Relaxed structures: CaCrMnP2

In CaCrMnP2, every Cr atom was replaced by Ti, Mo or W. Each began in the structure of CaCrMnP2, and the atoms and the lattice relaxed within its symmetry.

CaCrMnP2 (I-4m2), spin-polarized, relaxed in PBEsol (GPAW):
{"group": "I-4m2", "cell": {"a": 3.832, "c": 10.077}, "sites": [["Ca", "2a", 0, 0, 0], ["Cr", "2d", 0, 0.5, 0.75], ["Mn", "2c", 0, 0.5, 0.25], ["P", "4e", 0, 0, 0.3728]]}

CaCrMnP2 (I-4m2), spin-polarized, relaxed in r2SCAN (VASP) (doubtful):
{"group": "I-4m2", "cell": {"a": 3.815, "c": 11.409}, "sites": [["Ca", "2a", 0, 0, 0], ["Cr", "2d", 0, 0.5, 0.75], ["Mn", "2c", 0, 0.5, 0.25], ["P", "4e", 0, 0, 0.3641]]}

CaTiMnP2 (I-4m2), spin-polarized, relaxed in r2SCAN (VASP) (doubtful):
{"group": "I-4m2", "cell": {"a": 3.928, "c": 11.945}, "sites": [["Ca", "2a", 0, 0, 0], ["Mn", "2c", 0, 0.5, 0.25], ["P", "4e", 0, 0, 0.3698], ["Ti", "2d", 0, 0.5, 0.75]]}

CaMoMnP2 (I-4m2), spin-polarized, relaxed in r2SCAN (VASP) (doubtful):
{"group": "I-4m2", "cell": {"a": 3.91, "c": 11.664}, "sites": [["Ca", "2a", 0, 0, 0], ["Mn", "2c", 0, 0.5, 0.25], ["Mo", "2d", 0, 0.5, 0.75], ["P", "4e", 0, 0, 0.3684]]}

CaWMnP2 (I-4m2), spin-polarized, relaxed in r2SCAN (VASP) (doubtful):
{"group": "I-4m2", "cell": {"a": 3.887, "c": 11.799}, "sites": [["Ca", "2a", 0, 0, 0], ["Mn", "2c", 0, 0.5, 0.25], ["P", "4e", 0, 0, 0.3688], ["W", "2d", 0, 0.5, 0.75]]}

CaMoMnP2 (I-4m2), held on the lattice of CaCrMnP2, spin-polarized, relaxed in PBEsol (GPAW):
{"group": "I-4m2", "cell": {"a": 3.832, "c": 10.077}, "sites": [["Ca", "2a", 0, 0, 0], ["Mn", "2c", 0, 0.5, 0.25], ["Mo", "2d", 0, 0.5, 0.75], ["P", "4e", 0, 0, 0.3824]]}

CaMoMnP2 (I-4m2), held on the lattice of CaCrMnP2, spin-polarized, relaxed in r2SCAN (VASP) (doubtful):
{"group": "I-4m2", "cell": {"a": 3.815, "c": 11.411}, "sites": [["Ca", "2a", 0, 0, 0], ["Mn", "2c", 0, 0.5, 0.25], ["Mo", "2d", 0, 0.5, 0.75], ["P", "4e", 0, 0, 0.3735]]}
